Relaxed structures: MgAl3B8

Biaxial strain was applied to MgAl3B8 in the (001) plane. Positive strain is tensile. Indices refer to the conventional cell of the ordered crystal (Pmmm). On the hexagonal axes of the simpler crystal in which Mg and Al aren't told apart, (001) is of the type {11-20}. The atoms and the rest of the lattice relaxed, so that the only stress is the imposed one.

MgAl3B8 (Pmmm), +1.2% biaxial strain in the (001) plane, relaxed in PBEsol:
{"group": "Pmmm", "cell": {"a": 3.305, "b": 5.302, "c": 6.019}, "sites": [["Al", "1g", 0, 0.5, 0.5], ["Al", "2q", 0, 0, 0.2471], ["B", "2o", 0.5, 0.1656, 0], ["B", "2p", 0.5, 0.1649, 0.5], ["B", "4v", 0.5, 0.3321, 0.2532], ["Mg", "1e", 0, 0.5, 0]]}

MgAl3B8 (Pmmm), +2.4% biaxial strain in the (001) plane, relaxed in PBEsol:
{"group": "Pmmm", "cell": {"a": 3.344, "b": 5.365, "c": 6.009}, "sites": [["Al", "1g", 0, 0.5, 0.5], ["Al", "2q", 0, 0, 0.2471], ["B", "2o", 0.5, 0.1657, 0], ["B", "2p", 0.5, 0.1647, 0.5], ["B", "4v", 0.5, 0.332, 0.2534], ["Mg", "1e", 0, 0.5, 0]]}

MgAl3B8 (Pmmm), +3.6% biaxial strain in the (001) plane, relaxed in PBEsol:
{"group": "Pmmm", "cell": {"a": 3.383, "b": 5.428, "c": 5.998}, "sites": [["Al", "1g", 0, 0.5, 0.5], ["Al", "2q", 0, 0, 0.2471], ["B", "2o", 0.5, 0.1658, 0], ["B", "2p", 0.5, 0.1645, 0.5], ["B", "4v", 0.5, 0.3317, 0.2535], ["Mg", "1e", 0, 0.5, 0]]}

MgAl3B8 (Pmmm), +3.6% biaxial strain in the (001) plane, other dimensions held, relaxed in PBEsol:
{"group": "Pmmm", "cell": {"a": 3.383, "b": 5.428, "c": 6.026}, "sites": [["Al", "1g", 0, 0.5, 0.5], ["Al", "2q", 0, 0, 0.2472], ["B", "2o", 0.5, 0.1658, 0], ["B", "2p", 0.5, 0.1646, 0.5], ["B", "4v", 0.5, 0.3317, 0.2535], ["Mg", "1e", 0, 0.5, 0]]}
